Computed properties of Pt4In (Imma)

The starting structure is a calculated one from the Alexandria database (agm005544487).

How was it computed?
The geometry is from r2SCAN (our DFT code, 500 eV cutoff) under symmetry constraints. Single-point runs followed with the hybrid HSE06 (our DFT code). Values from PBEsol (our DFT code) and the machine-learned potential PET-OMat-S follow a separate relaxation.

Computing times, on virtual CPUs of a shared AMD EPYC server
Method | k-points | One run
r2SCAN (our DFT code) | 8×8×8 | 2.1 min on 1 CPU
r2SCAN (VASP) | 8×8×8 | not given
PBEsol (our DFT code) | 8×8×8 | 70 s on 1 CPU
r2SCAN+D3(BJ)-ATM+SOC (our DFT code) | 8×8×8 | 4.1 min on 4 CPUs
HSE06 (our DFT code) | 8×8×8 | 70 s on 16 CPUs
HISS (our DFT code) | 8×8×8 | 59 s on 16 CPUs
PET-OMat-S | n/a | under 1 s on 1 CPU
One run is the wall time to compute the 10-atom cell from scratch, at fixed geometry with those k-points, plus any analysis of its bands, orbitals and charges, which differs between methods.

HSE06 tends to make a metal's bands too wide and its moments too large, so a GGA is often nearer to measurement. The density of states is a broadened average over interpolated bands, and can be 20% or more from the value at the Fermi level itself.

Where are the atoms?
data_Pt4In
_symmetry_space_group_name_H-M 'Imma'
_symmetry_Int_Tables_number 74
_cell_length_a 4.168
_cell_length_b 5.579
_cell_length_c 14.029
_cell_angle_alpha 90
_cell_angle_beta 90
_cell_angle_gamma 90
loop_
_atom_site_label
_atom_site_fract_x
_atom_site_fract_y
_atom_site_fract_z
In1 0 0.25 0.6051
Pt1 0 0 0
Pt2 0 0.25 0.3997
Pt3 0 0.0073 0.1925

What does the calculation predict?
Property | Method and value
Formation energy (eV/atom) | r2SCAN gives −0.294, PBEsol gives −0.231, PET-OMat-S gives −0.232
Volume per atom (Å³) | r2SCAN gives 16.31, PBEsol gives 16.03, PET-OMat-S gives 16.70
Density of states at E_F (states/eV per atom) | r2SCAN gives 0.61, HSE06 gives 0.49, PBEsol gives 0.65
Highest phonon at Γ (cm⁻¹) | PBEsol gives 199, PET-OMat-S gives 185

It has no band gap in r2SCAN, and the states at the Fermi level are mainly Pt d. It has none in HSE06 or HISS either.

What is known of its stability?
At 0 K, PBEsol finds it unstable against strain.